Relaxed structures: NbWTi2O8

Biaxial strain was applied to NbWTi2O8 in the (001) plane. Positive strain is tensile. Indices refer to the conventional cell of the ordered crystal (Pm). The atoms and the rest of the lattice relaxed, so that the only stress is the imposed one.

NbWTi2O8 (Pm), relaxed in LDA:
{"group": "Pm", "cell": {"a": 4.716, "b": 2.865, "c": 9.421, "beta": 90.2}, "sites": [["Nb", "1b", 0.0073, 0.5, 0.9926], ["O", "1a", 0.182, 0, 0.5998], ["O", "1a", 0.2277, 0, 0.1063], ["O", "1a", 0.7858, 0, 0.891], ["O", "1a", 0.8004, 0, 0.4011], ["O", "1b", 0.2912, 0.5, 0.3588], ["O", "1b", 0.3034, 0.5, 0.8436], ["O", "1b", 0.6815, 0.5, 0.6468], ["O", "1b", 0.7204, 0.5, 0.1507], ["Ti", "1a", 0.4983, 0, 0.7427], ["Ti", "1b", 0.9963, 0.5, 0.5084], ["W", "1a", 0.5058, 0, 0.2581]]}

NbWTi2O8 (Pm), -0.5% biaxial strain in the (001) plane, relaxed in r2SCAN:
{"group": "Pm", "cell": {"a": 4.74, "b": 2.885, "c": 9.58, "beta": 90.13}, "sites": [["Nb", "1b", 0.0079, 0.5, 0.9928], ["O", "1a", 0.1802, 0, 0.5979], ["O", "1a", 0.2356, 0, 0.1065], ["O", "1a", 0.7805, 0, 0.8915], ["O", "1a", 0.7973, 0, 0.4014], ["O", "1b", 0.2913, 0.5, 0.3576], ["O", "1b", 0.2979, 0.5, 0.842], ["O", "1b", 0.6804, 0.5, 0.6477], ["O", "1b", 0.7265, 0.5, 0.1531], ["Ti", "1a", 0.5002, 0, 0.7442], ["Ti", "1b", 0.9962, 0.5, 0.5078], ["W", "1a", 0.506, 0, 0.2574]]}

NbWTi2O8 (Pm), -0.5% biaxial strain in the (001) plane, relaxed in LDA:
{"group": "Pm", "cell": {"a": 4.692, "b": 2.851, "c": 9.484, "beta": 90.19}, "sites": [["Nb", "1b", 0.0073, 0.5, 0.9928], ["O", "1a", 0.1846, 0, 0.5986], ["O", "1a", 0.2311, 0, 0.1055], ["O", "1a", 0.7826, 0, 0.8919], ["O", "1a", 0.7979, 0, 0.4022], ["O", "1b", 0.2881, 0.5, 0.3577], ["O", "1b", 0.3002, 0.5, 0.8425], ["O", "1b", 0.684, 0.5, 0.6479], ["O", "1b", 0.7243, 0.5, 0.1519], ["Ti", "1a", 0.4982, 0, 0.743], ["Ti", "1b", 0.9961, 0.5, 0.5083], ["W", "1a", 0.5057, 0, 0.2579]]}

NbWTi2O8 (Pm), -1% biaxial strain in the (001) plane, relaxed in r2SCAN:
{"group": "Pm", "cell": {"a": 4.716, "b": 2.87, "c": 9.637, "beta": 90.12}, "sites": [["Nb", "1b", 0.0079, 0.5, 0.9929], ["O", "1a", 0.1828, 0, 0.5968], ["O", "1a", 0.2385, 0, 0.1057], ["O", "1a", 0.7773, 0, 0.8926], ["O", "1a", 0.795, 0, 0.4023], ["O", "1b", 0.2886, 0.5, 0.3566], ["O", "1b", 0.2948, 0.5, 0.8408], ["O", "1b", 0.6829, 0.5, 0.6487], ["O", "1b", 0.7302, 0.5, 0.1542], ["Ti", "1a", 0.5, 0, 0.7445], ["Ti", "1b", 0.996, 0.5, 0.5077], ["W", "1a", 0.506, 0, 0.2572]]}

NbWTi2O8 (Pm), -1% biaxial strain in the (001) plane, relaxed in LDA:
{"group": "Pm", "cell": {"a": 4.668, "b": 2.837, "c": 9.542, "beta": 90.18}, "sites": [["Nb", "1b", 0.0073, 0.5, 0.9928], ["O", "1a", 0.1875, 0, 0.5973], ["O", "1a", 0.2346, 0, 0.1046], ["O", "1a", 0.7787, 0, 0.8931], ["O", "1a", 0.7952, 0, 0.4032], ["O", "1b", 0.2853, 0.5, 0.3566], ["O", "1b", 0.2966, 0.5, 0.8411], ["O", "1b", 0.6869, 0.5, 0.6491], ["O", "1b", 0.7282, 0.5, 0.1531], ["Ti", "1a", 0.4982, 0, 0.7432], ["Ti", "1b", 0.9959, 0.5, 0.5081], ["W", "1a", 0.5057, 0, 0.2576]]}

NbWTi2O8 (Pm), -1.5% biaxial strain in the (001) plane, relaxed in r2SCAN:
{"group": "Pm", "cell": {"a": 4.692, "b": 2.856, "c": 9.692, "beta": 90.12}, "sites": [["Nb", "1b", 0.0079, 0.5, 0.993], ["O", "1a", 0.1857, 0, 0.5957], ["O", "1a", 0.2415, 0, 0.1049], ["O", "1a", 0.774, 0, 0.8937], ["O", "1a", 0.7926, 0, 0.4033], ["O", "1b", 0.2858, 0.5, 0.3556], ["O", "1b", 0.2915, 0.5, 0.8396], ["O", "1b", 0.6856, 0.5, 0.6498], ["O", "1b", 0.7339, 0.5, 0.1552], ["Ti", "1a", 0.4999, 0, 0.7447], ["Ti", "1b", 0.9958, 0.5, 0.5075], ["W", "1a", 0.506, 0, 0.257]]}

NbWTi2O8 (Pm), -1.5% biaxial strain in the (001) plane, relaxed in LDA:
{"group": "Pm", "cell": {"a": 4.645, "b": 2.823, "c": 9.599, "beta": 90.18}, "sites": [["Nb", "1b", 0.0073, 0.5, 0.9929], ["O", "1a", 0.1907, 0, 0.596], ["O", "1a", 0.238, 0, 0.1038], ["O", "1a", 0.7746, 0, 0.8944], ["O", "1a", 0.7925, 0, 0.4042], ["O", "1b", 0.2823, 0.5, 0.3555], ["O", "1b", 0.2927, 0.5, 0.8397], ["O", "1b", 0.69, 0.5, 0.6503], ["O", "1b", 0.7322, 0.5, 0.1543], ["Ti", "1a", 0.4982, 0, 0.7435], ["Ti", "1b", 0.9958, 0.5, 0.5079], ["W", "1a", 0.5058, 0, 0.2574]]}

NbWTi2O8 (Pm), -1.5% biaxial strain in the (001) plane, other dimensions held, relaxed in r2SCAN:
{"group": "Pm", "cell": {"a": 4.692, "b": 2.856, "c": 9.522, "beta": 90.13}, "sites": [["Nb", "1b", 0.0071, 0.5, 0.9924], ["O", "1a", 0.1841, 0, 0.5983], ["O", "1a", 0.2388, 0, 0.1051], ["O", "1a", 0.7755, 0, 0.8922], ["O", "1a", 0.7969, 0, 0.4026], ["O", "1b", 0.2881, 0.5, 0.3578], ["O", "1b", 0.2947, 0.5, 0.8405], ["O", "1b", 0.6834, 0.5, 0.6475], ["O", "1b", 0.7312, 0.5, 0.1542], ["Ti", "1a", 0.4987, 0, 0.7435], ["Ti", "1b", 0.9958, 0.5, 0.5083], ["W", "1a", 0.5058, 0, 0.2576]]}

NbWTi2O8 (Pm), -1.5% biaxial strain in the (001) plane, other dimensions held, relaxed in LDA:
{"group": "Pm", "cell": {"a": 4.645, "b": 2.823, "c": 9.419, "beta": 90.2}, "sites": [["Nb", "1b", 0.0067, 0.5, 0.9923], ["O", "1a", 0.1892, 0, 0.5982], ["O", "1a", 0.2357, 0, 0.1037], ["O", "1a", 0.7756, 0, 0.8933], ["O", "1a", 0.7965, 0, 0.4037], ["O", "1b", 0.2843, 0.5, 0.3574], ["O", "1b", 0.2955, 0.5, 0.8404], ["O", "1b", 0.688, 0.5, 0.6483], ["O", "1b", 0.7298, 0.5, 0.1536], ["Ti", "1a", 0.4973, 0, 0.7425], ["Ti", "1b", 0.9959, 0.5, 0.5087], ["W", "1a", 0.5056, 0, 0.258]]}
